Relaxed structures: LuSi2NbO8

In LuSi2NbO8, one Si atom in 6 (site 1 of 2) was replaced by Fe or Ga. All runs used one cell of 36 atoms, in which the atoms and the lattice relaxed.

Fe substituting for Si (site 1 of 2) in LuSi2NbO8 (I-4m2), 1 in 6, spin-polarized, relaxed in PBEsol (VASP):
{"group": "I-4m2", "cell": {"a": 6.594, "c": 17.967}, "sites": [["Fe", "2c", 0, 0.5, 0.25], ["Lu", "2b", 0, 0, 0.5], ["Lu", "4e", 0, 0, 0.1664], ["Nb", "2d", 0, 0.5, 0.75], ["Nb", "4f", 0, 0.5, 0.0802], ["O", "8i", 0, 0.192, 0.7248], ["O", "8i", 0, 0.192, 0.3925], ["O", "8i", 0, 0.1928, 0.0571], ["O", "8i", 0, 0.3222, 0.5213], ["O", "8i", 0, 0.3228, 0.8521], ["O", "8i", 0, 0.3266, 0.1783], ["Si", "2a", 0, 0, 0], ["Si", "4e", 0, 0, 0.3343], ["Si", "4f", 0, 0.5, 0.5843]]}

Ga substituting for Si (site 1 of 2) in LuSi2NbO8 (I-4m2), 1 in 6, spin-polarized, relaxed in PBEsol (VASP):
{"group": "I-4m2", "cell": {"a": 6.604, "c": 18.044}, "sites": [["Ga", "2c", 0, 0.5, 0.25], ["Lu", "2b", 0, 0, 0.5], ["Lu", "4e", 0, 0, 0.1653], ["Nb", "2d", 0, 0.5, 0.75], ["Nb", "4f", 0, 0.5, 0.0808], ["O", "8i", 0, 0.1909, 0.3923], ["O", "8i", 0, 0.1919, 0.725], ["O", "8i", 0, 0.194, 0.0556], ["O", "8i", 0, 0.321, 0.1752], ["O", "8i", 0, 0.322, 0.5214], ["O", "8i", 0, 0.3236, 0.8523], ["Si", "2a", 0, 0, 0], ["Si", "4e", 0, 0, 0.334], ["Si", "4f", 0, 0.5, 0.5841]]}
